LuSc3Ga2Al2O12 (R3)

LuSc3Ga2Al2O12 was modelled from In2GaAlO6 (R3; itself made from Ga2O3 by substitution) by replacing In by Lu, then replacing 75% of the Lu by Sc in an ordered pattern. Its cell repeats the parent's along one axis only, so it is a superlattice, whose gap and energy can be far from those of a well-mixed alloy.

We optimised the atoms and lattice with plane-wave PBE, keeping the symmetry. We then ran the hybrid PBE0 on the result. For comparison we relaxed it with the machine-learned potential SevenNet-0.

Computing times, on virtual CPUs of a shared Intel Xeon (Granite Rapids) server
Method | k-points | One run
PBE | 4×4×4 | 1.8 min on 1 CPU
r2SCAN | 4×4×4 | 59 s on 1 CPU
PBE0 | 2×2×2 | 86 s on 1 CPU
SevenNet-0 | n/a | under 1 s on 1 CPU
One run is the wall time to compute the 20-atom cell from scratch, at fixed geometry with those k-points, plus any analysis of its bands, orbitals and charges, which differs between methods.

data_LuSc3Ga2Al2O12
_symmetry_space_group_name_H-M 'R3'
_symmetry_Int_Tables_number 146
_cell_length_a 5.201
_cell_length_b 5.201
_cell_length_c 27.35
_cell_angle_alpha 90
_cell_angle_beta 90
_cell_angle_gamma 120
loop_
_atom_site_label
_atom_site_fract_x
_atom_site_fract_y
_atom_site_fract_z
O1 0.0704 0.3433 0.2915
O2 0.3244 0.0375 0.1242
O3 0.6382 0.0249 0.2053
O4 0.2999 0.3569 0.0394
Al1 0 0 0.3251
Al2 0 0 0.8244
Ga1 0 0 0.073
Ga2 0 0 0.5711
Sc1 0 0 0.1791
Sc2 0 0 0.6798
Sc3 0 0 0.4313
Lu1 0 0 0.9352

At 0 K, PBE finds no imaginary vibration at the zone centre.

Property | Method and value
Band gap (eV) | PBE gives 4.31, PBE0 gives 6.81
Formation energy (eV/atom) | PBE gives −2.904, SevenNet-0 gives −2.994
Volume per atom (Å³) | PBE gives 10.68, SevenNet-0 gives 10.68
Bulk modulus (GPa) | PBE gives 165, SevenNet-0 gives 169
Harmonic-mean electron mass (m_e) | PBE gives 0.537

In PBE the gap is indirect; the valence edge is mainly O p.